Co2RuPdSi8 (Pmm2)

This crystal was derived from CoNiSi4 (Pmmn; itself made from CoSi2 by substitution) by replacing 50% of the Ni by Ru in an ordered pattern, then replacing Ni by Pd.

We optimised the atoms and lattice with plane-wave PBE, keeping the symmetry. For comparison we relaxed it with the machine-learned potential MACE-MPA-0 and r2SCAN.

Computing times, on virtual CPUs of a shared Intel Xeon (Granite Rapids) server
Method | k-points | One run
PBE | 8×6×4 | 2.2 min on 1 CPU
r2SCAN | 8×6×4 | 94 s on 1 CPU
MACE-MPA-0 | n/a | under 1 s on 1 CPU
One run is the wall time to compute the 12-atom cell from scratch, at fixed geometry with those k-points, plus any analysis of its bands, orbitals and charges, which differs between methods.

A machine-learned potential finds that this structure, once disturbed, distorts and gains at least 11 meV per atom. The density of states is a broadened average over interpolated bands, and can be 20% or more from the value at the Fermi level itself. The properties listed below are for a state with no moment on Co.

The crystal is orthorhombic (Pmm2). Its primitive cell in extended XYZ format, in Å:
12
Lattice="3.8341 0 0 0 5.6471 0 0 0 7.8769" pbc="T T T"
Si 0 1.496 3.065
Si 0 4.337 6.731
Si 1.917 4.278 4.864
Si 1.917 1.554 1.083
Si 0 1.31 6.731
Si 0 4.152 3.065
Si 1.917 4.093 1.083
Si 1.917 1.369 4.864
Co 0 0 4.826
Co 1.917 2.824 3.012
Ru 1.917 2.824 6.886
Pd 0 0 1.05

At 0 K, MACE-MPA-0 finds it unstable, with imaginary vibration in a supercell of 48 atoms (down to 70i cm⁻¹).

Property | PBE | MACE-MPA-0 | r2SCAN
Formation energy (eV/atom) | −0.361 | −0.374 | −0.330
Volume per atom (Å³) | 14.21 | 14.24 | 13.82
Bulk modulus (GPa) | n/a | 161 | n/a
Density of states within 0.4 eV of E_F (states/eV per atom) | 0.40 | n/a | 0.34

It has no band gap in PBE.